Mn3Co6Ga2Sn (P-3m1)

Mn3Co6Ga2Sn was modelled from Mn3Co6Ga2Ge (P-3m1; itself made from Co2MnGa by substitution) by replacing Ge by Sn.

Method
Structure relaxed by PBEsol in the program VASP. Also run on that structure: all-electron LDA (FLEUR). Relaxed separately: the machine-learned potential MACE-MPA-0.

Computing times, on virtual CPUs of a shared server
Method | k-points | One run
PBEsol (VASP) | 9×9×3 | not given
LDA (FLEUR) | 9×9×3 | 18 min on 6 CPUs
MACE-MPA-0 | n/a | under 1 s on 1 CPU
One run is the wall time to compute the 12-atom cell from scratch, at fixed geometry with those k-points, plus any analysis of its bands, orbitals and charges, which differs between methods.

The density of states is a broadened average over interpolated bands, and can be 20% or more from the value at the Fermi level itself. The formation energy's elemental references include antiferromagnetic fcc Mn. The spins were started parallel, and another order may lie lower.

Structure
The crystal is trigonal (P-3m1). Its primitive cell in POSCAR format:
Mn3Co6Ga2Sn
1.0
4.0444 0 0
-2.0222 3.5025 0
0 0 9.9421
Mn Co Ga Sn
3 6 2 1
Direct
0.3333 0.6667 0.8253
0 0 0.5
0.6667 0.3333 0.1747
0.6667 0.3333 0.9075
0 0 0.7422
0.3333 0.6667 0.5824
0.6667 0.3333 0.4176
0 0 0.2578
0.3333 0.6667 0.0925
0.6667 0.3333 0.6621
0.3333 0.6667 0.3379
0 0 0

Properties
Property | PBEsol | MACE-MPA-0 | LDA
Formation energy (eV/atom) | −0.197 | −0.204 | n/a
Spin moment per atom (μB) | 1.10 | n/a | 1.10
Volume per atom (Å³) | 11.74 | 12.39 | n/a
Bulk modulus (GPa) | n/a | 167 | n/a
Density of states within 0.4 eV of E_F (states/eV per atom) | 0.55 | n/a | 0.62

It has no band gap in PBEsol, and the states at the Fermi level are mainly Co d and Mn d.

Stability
At 0 K, MACE-MPA-0 finds no imaginary vibration in a supercell of 48 atoms.